Cubic NbNiRuAl from first principles

This crystal was modelled from NbMoRuAl (F-43m; itself made from NbRu2Al by substitution) by replacing Mo by Ni.

Method
PBE: plane-wave DFT (GPAW), gave the structure
PET-OMat-S: machine-learned potential, relaxed for itself

Computing times, on virtual CPUs of a shared server
Method | k-points | One run
PBE (GPAW) | 10×10×10 | 72 s on 2 CPUs
revTPSS (VASP) | 10×10×10 | not given
PET-OMat-S | n/a | under 1 s on 1 CPU
One run is the wall time to compute the 4-atom cell from scratch, at fixed geometry with those k-points, plus any analysis of its bands, orbitals and charges, which differs between methods.

The properties listed below are for a state with no moment on Ni. The plasma energy is the unscreened one, from the bands' slopes on the Fermi surface, which was sampled on a fine grid of its own, and not on the k-mesh. It is not the plasmon's energy, which is shifted by transitions between bands. Among metals that have been measured, Drude fits to optical data mostly come within 10% of such values for simple and noble metals. They are up to about 40% lower for transition metals and their compounds, and lower still for strongly correlated ones. The product ρλ of resistivity and mean free path follows from the Fermi surface alone, which was sampled on a fine grid of its own, and not on the k-mesh. It assumes one mean free path λ for all electrons, and gives neither ρ nor λ by itself. The smaller it is, the less resistivity a thin film's or wire's surfaces add. As a guide to real films it is rough: among metals that have been measured, fits to resistivity against thickness match it for some, and are larger for most, at times tenfold.

Structure
The crystal is cubic, F-43m (No. 216), with a = 6.114 Å. Its sites are Al 4a (0, 0, 0); Nb 4b (0, 0, 1/2); Ni 4d (1/4, 1/4, 3/4); Ru 4c (1/4, 1/4, 1/4).

Properties
Property | Method and value
Formation energy (eV/atom) | PBE gives −0.439, PET-OMat-S gives −0.416
Volume per atom (Å³) | PBE gives 14.28, PET-OMat-S gives 14.35
Drude plasma energy (mean over directions), in eV | PBE gives 4.04
Resistivity times mean free path, ρλ (mean over directions), in 10⁻¹⁶ Ω m² | PBE gives 9.45

It has no band gap in PBE, and the states at the Fermi level are mainly Ni d, Nb d and Ru d.

Stability
At 0 K, PET-OMat-S finds almost no stiffness against one strain.